Computed properties of Ti2CoZn (P4/mmm)

The starting structure is a calculated one from the Open Quantum Materials Database.

We optimised the atoms and lattice with plane-wave r2SCAN in our DFT code, keeping the symmetry. We then ran the hybrid HSE06 (our DFT code) on the result. For comparison we relaxed it with PBEsol (our DFT code) and the machine-learned potential PET-OMat-S.

Computing times, on virtual CPUs of a shared AMD EPYC server
Method | k-points | One run
r2SCAN (our DFT code) | 12×12×6 | 32 s on 1 CPU
r2SCAN (VASP) | 12×12×6 | not given
PBEsol (our DFT code) | 12×12×6 | 19 s on 1 CPU
r2SCAN+rVV10 (our DFT code) | 12×12×6 | 22 s on 1 CPU
HSE06 (our DFT code) | 11×11×6 | 37 s on 4 CPUs
HISS (our DFT code) | 11×11×6 | 38 s on 4 CPUs
PET-OMat-S | n/a | under 1 s on 1 CPU
PBEsol+DMFT (w2dynamics) | 12×12×6 | not given
One run is the wall time to compute the 4-atom cell from scratch, at fixed geometry with those k-points, plus any analysis of its bands, orbitals and charges, which differs between methods. DMFT's k-points and times are for primitive cells, which can have fewer atoms, and one run covers its bands and all the iterations of its loop.

The properties listed below are for a state with no moment on Co. The Fermi velocity is from interpolated bands, which at times puts it 10 to 20% too low. HSE06 tends to make a metal's bands too wide and its moments too large, so a GGA is often nearer to measurement. The density of states is a broadened average over interpolated bands, and can be 20% or more from the value at the Fermi level itself.

Property | Method and value
Formation energy (eV/atom) | r2SCAN gives −0.228, PBEsol gives −0.293, PET-OMat-S gives −0.279
Volume per atom (Å³) | r2SCAN gives 14.02, PBEsol gives 13.77, PET-OMat-S gives 14.35
Bulk modulus (GPa) | PBEsol gives 155, PET-OMat-S gives 134
Density of states at E_F (states/eV per atom) | r2SCAN gives 0.87, HSE06 gives 0.60, PBEsol gives 0.92
Highest phonon at Γ (cm⁻¹) | PBEsol gives 296, PET-OMat-S gives 262
Mean Fermi velocity (10⁵ m/s) | r2SCAN gives 2.7, HSE06 gives 3.7, PBEsol gives 2.6

It has no band gap in r2SCAN, and the states at the Fermi level are mainly Ti d and Co d. It has none in HSE06 or HISS either. Dynamical mean-field theory (PBEsol+DMFT in w2dynamics; U = 7.3 eV and J = 0.88 eV on Co d; U = 3.7 eV and J = 0.57 eV on Ti d) describes the paramagnet at 600 K. Such results depend on U and J. The paramagnet is a Fermi liquid. It has a mass enhancement of 1.5 and no large unscreened d moment.

At 0 K, PBEsol finds no imaginary vibration at the zone centre.

data_Ti2CoZn
_symmetry_space_group_name_H-M 'P4/mmm'
_symmetry_Int_Tables_number 123
_cell_length_a 3.013
_cell_length_b 3.013
_cell_length_c 6.178
_cell_angle_alpha 90
_cell_angle_beta 90
_cell_angle_gamma 90
loop_
_atom_site_label
_atom_site_fract_x
_atom_site_fract_y
_atom_site_fract_z
Ti1 0 0 0.2323
Co1 0.5 0.5 0
Zn1 0.5 0.5 0.5